Relaxed structures: LiCaAs

Films of LiCaAs were cut with (001) or (100) faces. Each has the bulk's composition, and bare surfaces. Indices refer to the conventional cell of the ordered crystal (P4/nmm). The in-plane lattice was held at the bulk's, and all atoms relaxed.

LiCaAs (P4/nmm), relaxed in HSE06:
{"group": "P4/nmm", "origin": 2, "cell": {"a": 4.246, "c": 6.906}, "sites": [["As", "2c", 0.25, 0.25, 0.232], ["Ca", "2c", 0.25, 0.25, 0.6692], ["Li", "2a", 0.25, 0.75, 0]]}

The (001) surface of LiCaAs (P4/nmm), 13.7 Å film, relaxed in HSE06:
12
Lattice="4.2464 0 0 0 4.2464 0 0 0 24.423" pbc="T T F"
Ca 0 2.123 6.576
As 2.123 0 7.148
Li 0 0 8.781
Li 2.123 2.123 8.781
As 0 2.123 10.363
Ca 2.123 0 11.041
Ca 0 2.123 13.382
As 2.123 0 14.06
Li 0 0 15.642
Li 2.123 2.123 15.642
As 0 2.123 17.275
Ca 2.123 0 17.847

The (001) surface of LiCaAs (P4/nmm), 13.7 Å film, relaxed in PBEsol:
12
Lattice="4.2037 0 0 0 4.2037 0 0 0 24.423" pbc="T T F"
Ca 0 2.102 6.596
As 2.102 0 7.173
Li 0 0 8.8
Li 2.102 2.102 8.8
As 0 2.102 10.383
Ca 2.102 0 11.056
Ca 0 2.102 13.367
As 2.102 0 14.04
Li 0 0 15.623
Li 2.102 2.102 15.623
As 0 2.102 17.25
Ca 2.102 0 17.827

The (001) surface of LiCaAs (P4/nmm), 13.7 Å film, relaxed in r2SCAN:
12
Lattice="4.2453 0 0 0 4.2453 0 0 0 24.423" pbc="T T F"
Ca 0 2.123 6.576
As 2.123 0 7.155
Li 0 0 8.784
Li 2.123 2.123 8.784
As 0 2.123 10.372
Ca 2.123 0 11.046
Ca 0 2.123 13.377
As 2.123 0 14.051
Li 0 0 15.639
Li 2.123 2.123 15.639
As 0 2.123 17.268
Ca 2.123 0 17.847

The (100) surface of LiCaAs (P4/nmm), 10.5 Å film, relaxed in HSE06:
15
Lattice="4.2464 0 0 0 6.9026 0 0 0 21.4074" pbc="T T F"
Li 2.123 1.281 5.404
As 0 1.552 6.466
Ca 0 4.462 6.704
Ca 2.123 1.992 8.54
As 2.123 5.064 8.586
Li 0 6.74 8.566
As 0 1.334 10.704
Ca 0 4.349 10.704
Li 2.123 6.675 10.704
As 2.123 5.064 12.821
Li 0 6.74 12.841
Ca 2.123 1.992 12.867
Ca 0 4.462 14.703
As 0 1.552 14.942
Li 2.123 1.281 16.004

The (100) surface of LiCaAs (P4/nmm), 10.5 Å film, relaxed in PBEsol:
15
Lattice="4.2037 0 0 0 6.8656 0 0 0 21.4074" pbc="T T F"
Li 2.102 1.251 5.444
As 0 1.555 6.532
Ca 0 4.435 6.73
Ca 2.102 1.996 8.571
As 2.102 5.034 8.606
Li 0 6.702 8.581
As 0 1.338 10.704
Ca 0 4.326 10.704
Li 2.102 6.64 10.704
Ca 2.102 1.996 12.836
As 2.102 5.034 12.801
Li 0 6.702 12.826
Ca 0 4.435 14.677
As 0 1.555 14.875
Li 2.102 1.251 15.963

The (100) surface of LiCaAs (P4/nmm), 10.5 Å film, relaxed in r2SCAN:
15
Lattice="4.2453 0 0 0 6.8874 0 0 0 21.4074" pbc="T T F"
Li 2.123 1.276 5.396
As 0 1.554 6.476
Ca 0 4.459 6.701
Ca 2.123 1.99 8.541
As 2.123 5.043 8.588
Li 0 6.724 8.566
As 0 1.335 10.704
Ca 0 4.336 10.704
Li 2.123 6.658 10.704
As 2.123 5.043 12.819
Li 0 6.724 12.841
Ca 2.123 1.99 12.866
Ca 0 4.459 14.707
As 0 1.554 14.932
Li 2.123 1.276 16.012
